Relaxed structures: SnPt3Se8

In SnPt3Se8, one Pt atom in 6 (site 1 of 2) was replaced by Ga or Sb. All runs used one cell of 24 atoms, in which the atoms and the lattice relaxed.

SnPt3Se8 (C2/m), relaxed in r2SCAN+D3(BJ) (our DFT code):
{"group": "C2/m", "cell": {"a": 23.146, "b": 3.746, "c": 6.482, "beta": 105.96}, "sites": [["Pt", "2a", 0, 0, 0], ["Pt", "4i", 0.2494, 0.5, 0.7491], ["Se", "4i", 0.0624, 0.5, 0.2099], ["Se", "4i", 0.0675, 0, 0.7533], ["Se", "4i", 0.1914, 0, 0.5245], ["Se", "4i", 0.1928, 0.5, 0.0286], ["Sn", "2d", 0, 0.5, 0.5]]}

SnPt3Se8 (started in C2/m), relaxed in optB88-vdW (CP2K):
{"group": "P-1", "cell": {"a": 3.827, "b": 6.622, "c": 11.623, "alpha": 73.72, "beta": 80.53, "gamma": 90.0}, "sites": [["Pt", "1a", 0, 0, 0], ["Pt", "2i", 0.2506, 0.2512, 0.4987], ["Se", "2i", 0.0695, 0.7569, 0.8609], ["Se", "2i", 0.1897, 0.5226, 0.6206], ["Se", "2i", 0.3087, 0.9729, 0.3827], ["Se", "2i", 0.4356, 0.7892, 0.1287], ["Sn", "1e", 0.5, 0.5, 0]]}

Ga substituting for Pt (site 1 of 2) in SnPt3Se8 (C2/m), 1 in 6, relaxed in r2SCAN+D3(BJ) (our DFT code):
24
Lattice="-1.7262 -3.7568 6.284 1.72 -3.7533 -6.2836 11.2417 1.8861 -0.2497" pbc="T T T"
Se 10.903 -1.868 -4.902
Pt 6.912 -3.75 -4.832
Se 7.859 -1.874 -3.44
Se 5.09 -3.75 -3.089
Sn 0.86 -1.877 -3.142
Pt 6.035 -1.873 -1.703
Se 1.96 -3.755 -1.57
Se 10.131 -3.704 -1.584
Se 10.134 -0.032 -1.584
Se 6.989 -3.748 -0.32
Se 6.979 0.001 -0.32
Pt -0.003 -3.755 0
Ga 0 0 0
Se 4.257 -5.625 0.071
Se 4.247 -1.876 0.07
Se 1.101 -5.592 1.335
Se 1.104 -1.92 1.334
Se 9.276 -1.869 1.321
Pt 5.201 -3.751 1.453
Se 6.146 -1.874 2.84
Sn -0.863 -1.878 3.142
Se 3.377 -3.75 3.191
Pt 4.323 -1.874 4.582
Se 0.333 -3.756 4.652

Ga substituting for Pt (site 1 of 2) in SnPt3Se8 (C2/m), 1 in 6, relaxed in rVV10 (our DFT code) (doubtful: it relaxed to a cell whose proportions differ from the given one's by over 8%):
24
Lattice="-1.7691 -3.8546 6.4493 1.7622 -3.8506 -6.4488 11.1923 1.936 -0.346" pbc="T T T"
Se 10.844 -1.915 -5.123
Pt 6.919 -3.848 -5.001
Se 7.881 -1.922 -3.579
Se 5.059 -3.846 -3.212
Sn 0.881 -1.925 -3.224
Pt 6.019 -1.922 -1.794
Se 10.054 -3.792 -1.711
Se 10.058 -0.038 -1.711
Se 2.003 -3.853 -1.608
Se 6.987 -3.844 -0.378
Se 6.975 0.001 -0.379
Se 4.211 -5.77 0.033
Pt -0.003 -3.853 0
Se 4.198 -1.925 0.032
Ga 0 0 0
Se 9.182 -1.916 1.263
Se 1.128 -5.731 1.365
Pt 5.166 -3.847 1.449
Se 1.131 -1.977 1.365
Se 6.126 -1.923 2.867
Se 3.305 -3.847 3.233
Sn -0.885 -1.927 3.225
Pt 4.266 -1.921 4.656
Se 0.341 -3.854 4.777

Ga substituting for Pt (site 1 of 2) in SnPt3Se8 (C2/m), 1 in 6, relaxed in optB88-vdW (CP2K):
24
Lattice="-1.7598 -3.8358 6.4129 1.7536 -3.8305 -6.4114 11.2958 1.9252 -0.3003" pbc="T T T"
Se 10.947 -1.906 -5.057
Pt 6.965 -3.828 -4.951
Se 7.93 -1.911 -3.535
Se 5.111 -3.828 -3.172
Sn 0.877 -1.915 -3.206
Pt 6.071 -1.912 -1.761
Se 10.157 -3.771 -1.656
Se 10.161 -0.042 -1.657
Se 1.999 -3.833 -1.594
Se 7.028 0.002 -0.352
Se 7.039 -3.825 -0.35
Pt -0.003 -3.833 0.001
Ga 0 0 0
Se 4.261 -5.743 0.053
Se 4.251 -1.916 0.051
Se 9.291 -1.908 1.295
Se 1.129 -5.699 1.358
Se 1.132 -1.97 1.357
Pt 5.219 -3.829 1.462
Se 6.178 -1.913 2.874
Se 3.36 -3.83 3.236
Sn -0.88 -1.918 3.206
Pt 4.324 -1.913 4.652
Se 0.342 -3.835 4.758

Sb substituting for Pt (site 1 of 2) in SnPt3Se8 (C2/m), 1 in 6, relaxed in r2SCAN+D3(BJ) (our DFT code):
24
Lattice="-1.7313 -3.7528 6.2774 1.7307 -3.7525 -6.2774 11.8694 1.8778 -0.0875" pbc="T T T"
Se 11.444 -1.875 -4.69
Se 8.175 -1.88 -3.358
Sn 0.865 -1.876 -3.139
Se 5.404 -3.755 -3.008
Pt 6.37 -5.627 -1.612
Se 1.98 -3.753 -1.577
Pt 6.355 -1.877 -1.616
Se 10.68 -3.602 -1.503
Se 10.68 -0.148 -1.503
Se 7.317 -3.746 -0.23
Se 7.305 -0.005 -0.23
Pt 0 -3.753 0
Sb 0 0 0
Se 4.564 -5.623 0.142
Se 4.552 -1.882 0.143
Se 1.189 -5.48 1.416
Se 1.188 -2.025 1.416
Pt 5.514 -3.751 1.528
Se 9.889 -1.875 1.49
Pt 5.499 -0.001 1.524
Se 6.465 -1.872 2.92
Sn -0.866 -1.876 3.139
Se 3.694 -3.748 3.271
Se 0.425 -3.753 4.603

Sb substituting for Pt (site 1 of 2) in SnPt3Se8 (C2/m), 1 in 6, relaxed in rVV10 (our DFT code) (doubtful: it relaxed to a cell whose proportions differ from the given one's by over 8%):
24
Lattice="-1.7869 -3.8785 6.4685 1.791 -3.8799 -6.4682 11.405 1.9338 -0.3275" pbc="T T T"
Se 10.983 -1.945 -5.059
Se 7.985 -1.947 -3.585
Se 5.187 -3.886 -3.21
Sn 0.895 -1.94 -3.234
Pt 6.16 -5.817 -1.78
Se 10.201 -3.723 -1.78
Pt 6.133 -1.946 -1.785
Se 10.199 -0.169 -1.781
Se 2.019 -3.88 -1.619
Se 7.104 -3.872 -0.366
Se 7.079 -0.011 -0.367
Se 4.331 -5.814 0.04
Pt 0.002 -3.879 0
Se 4.305 -1.953 0.039
Sb 0 0 0
Se 9.391 -1.945 1.292
Se 1.21 -5.656 1.454
Pt 5.276 -3.878 1.458
Se 1.208 -2.102 1.453
Pt 5.249 -0.007 1.453
Se 6.223 -1.939 2.883
Sn -0.893 -1.939 3.234
Se 3.424 -3.877 3.258
Se 0.426 -3.88 4.731

Sb substituting for Pt (site 1 of 2) in SnPt3Se8 (C2/m), 1 in 6, relaxed in optB88-vdW (CP2K):
24
Lattice="-1.7724 -3.8522 6.4283 1.7768 -3.8552 -6.4288 11.6093 1.9205 -0.2433" pbc="T T T"
Se 11.177 -1.932 -4.942
Se 8.083 -1.935 -3.52
Se 5.283 -3.861 -3.152
Sn 0.888 -1.928 -3.214
Pt 6.257 -5.781 -1.729
Se 10.404 -3.692 -1.689
Pt 6.234 -1.933 -1.733
Se 10.402 -0.176 -1.69
Se 2.015 -3.854 -1.604
Se 7.207 -3.848 -0.32
Se 7.185 -0.01 -0.321
Pt 0.002 -3.854 0
Sb 0 0 0
Se 4.429 -5.777 0.077
Se 4.407 -1.939 0.076
Se 1.211 -5.611 1.446
Se 1.21 -2.095 1.445
Se 9.598 -1.933 1.36
Pt 5.38 -3.854 1.49
Pt 5.357 -0.006 1.486
Se 6.331 -1.926 2.908
Sn -0.886 -1.926 3.214
Se 3.531 -3.852 3.276
Se 0.437 -3.855 4.698
